Relaxed structures: MgCd3O4

In MgCd3O4, every Cd atom was replaced by Co, Cu or Sn. Each began in the structure of MgCd3O4, and the atoms and the lattice relaxed within its symmetry.

MgCo3O4 (Amm2), spin-polarized, not the ground state, relaxed in r2SCAN (VASP):
{"group": "Amm2", "cell": {"a": 3.223, "b": 7.847, "c": 7.772}, "sites": [["Co", "2a", 0, 0, 0.318], ["Co", "4e", 0.5, 0.1815, 0.9972], ["Mg", "2a", 0, 0, 0.682], ["O", "2b", 0.5, 0, 0.1795], ["O", "2b", 0.5, 0, 0.8194], ["O", "4d", 0, 0.1788, 0.5034]]}

MgCu3O4 (Amm2), spin-polarized, relaxed in r2SCAN (VASP):
{"group": "Amm2", "cell": {"a": 3.158, "b": 7.762, "c": 7.864}, "sites": [["Cu", "2a", 0, 0, 0.3234], ["Cu", "4e", 0.5, 0.1764, 0.9999], ["Mg", "2a", 0, 0, 0.6809], ["O", "2b", 0.5, 0, 0.1781], ["O", "2b", 0.5, 0, 0.8174], ["O", "4d", 0, 0.1774, 0.5002]]}

MgSn3O4 (Amm2), relaxed in r2SCAN (VASP) (doubtful: the cells may differ in a second way, such as a distortion that only some of them made, so their differences needn't come from the stated change):
{"group": "Amm2", "cell": {"a": 3.522, "b": 7.24, "c": 10.09}, "sites": [["Mg", "2a", 0, 0, 0.7225], ["O", "2b", 0.5, 0, 0.0866], ["O", "2b", 0.5, 0, 0.8237], ["O", "4d", 0, 0.2239, 0.6062], ["Sn", "2a", 0, 0, 0.2148], ["Sn", "4e", 0.5, 0.2475, 0.47]]}

MgSn3O4 (Amm2), relaxed in PBEsol (VASP) (doubtful: the cells may differ in a second way, such as a distortion that only some of them made, so their differences needn't come from the stated change):
{"group": "Amm2", "cell": {"a": 3.539, "b": 7.205, "c": 9.967}, "sites": [["Mg", "2a", 0, 0, 0.7224], ["O", "2b", 0.5, 0, 0.0889], ["O", "2b", 0.5, 0, 0.824], ["O", "4d", 0, 0.2242, 0.6049], ["Sn", "2a", 0, 0, 0.2176], ["Sn", "4e", 0.5, 0.2465, 0.4686]]}

MgSn3O4 (Amm2), held on the lattice of MgCd3O4, relaxed in r2SCAN (VASP) (doubtful: the cells may differ in a second way, such as a distortion that only some of them made, so their differences needn't come from the stated change):
{"group": "Amm2", "cell": {"a": 3.513, "b": 8.686, "c": 8.318}, "sites": [["Mg", "2a", 0, 0, 0.6786], ["O", "2b", 0.5, 0, 0.1029], ["O", "2b", 0.5, 0, 0.7874], ["O", "4d", 0, 0.2481, 0.1213], ["Sn", "2a", 0, 0, 0.26], ["Sn", "4e", 0.5, 0.2144, 0.9643]]}

MgSn3O4 (Amm2), held on the lattice of MgCd3O4, relaxed in PBEsol (VASP) (doubtful: the cells may differ in a second way, such as a distortion that only some of them made, so their differences needn't come from the stated change):
{"group": "Amm2", "cell": {"a": 3.507, "b": 8.659, "c": 8.302}, "sites": [["Mg", "2a", 0, 0, 0.6781], ["O", "2b", 0.5, 0, 0.1032], ["O", "2b", 0.5, 0, 0.7898], ["O", "4d", 0, 0.2493, 0.6213], ["Sn", "2a", 0, 0, 0.2614], ["Sn", "4e", 0.5, 0.215, 0.9624]]}
